Relaxed structures: SrBaHfVO6

In SrBaHfVO6, the spins of the V atoms were started parallel, alternating in sign from one plane of V to the next, or absent. The atoms, the lattice and the sizes of the moments relaxed in each state.

SrBaHfVO6 (F-43m), spins ferromagnetic, relaxed in PBEsol (VASP):
{"group": "F-43m", "cell": {"a": 7.983}, "sites": [["Ba", "4d", 0.25, 0.25, 0.75], ["Hf", "4a", 0, 0, 0], ["O", "24f", 0, 0, 0.2582], ["Sr", "4c", 0.25, 0.25, 0.25], ["V", "4b", 0, 0, 0.5]]}

SrBaHfVO6 (F-43m), spins ferromagnetic, relaxed in WC (GPAW):
{"group": "F-43m", "cell": {"a": 8.016}, "sites": [["Ba", "4d", 0.25, 0.25, 0.75], ["Hf", "4a", 0, 0, 0], ["O", "24f", 0, 0, 0.2585], ["Sr", "4c", 0.25, 0.25, 0.25], ["V", "4b", 0, 0, 0.5]]}

SrBaHfVO6 (started in F-43m), spins alternating (001) planes, relaxed in PBEsol (VASP):
{"group": "I-4m2", "cell": {"a": 5.64, "c": 7.981}, "sites": [["Ba", "2c", 0, 0.5, 0.25], ["Hf", "2a", 0, 0, 0], ["O", "4e", 0, 0, 0.2585], ["O", "8g", 0.2416, 0.2416, 0.5], ["Sr", "2d", 0, 0.5, 0.75], ["V", "2b", 0, 0, 0.5]]}

SrBaHfVO6 (started in F-43m), spins alternating (111) planes, relaxed in PBEsol (VASP):
{"group": "R3m", "cell": {"a": 5.641, "c": 13.825}, "sites": [["Ba", "3a", 0, 0, 0.2501], ["Hf", "3a", 0, 0, 0], ["O", "9b", 0.011, 0.5055, 0.2471], ["O", "9b", 0.1722, 0.3444, 0.0861], ["Sr", "3a", 0, 0, 0.7502], ["V", "3a", 0, 0, 0.5]]}

SrBaHfVO6 (F-43m), no spin, relaxed in PBEsol (VASP):
{"group": "F-43m", "cell": {"a": 7.973}, "sites": [["Ba", "4d", 0.25, 0.25, 0.75], ["Hf", "4a", 0, 0, 0], ["O", "24f", 0, 0, 0.2587], ["Sr", "4c", 0.25, 0.25, 0.25], ["V", "4b", 0, 0, 0.5]]}

SrBaHfVO6 (F-43m), no spin, relaxed in WC (GPAW):
{"group": "F-43m", "cell": {"a": 8.007}, "sites": [["Ba", "4d", 0.25, 0.25, 0.75], ["Hf", "4a", 0, 0, 0], ["O", "24f", 0, 0, 0.2589], ["Sr", "4c", 0.25, 0.25, 0.25], ["V", "4b", 0, 0, 0.5]]}
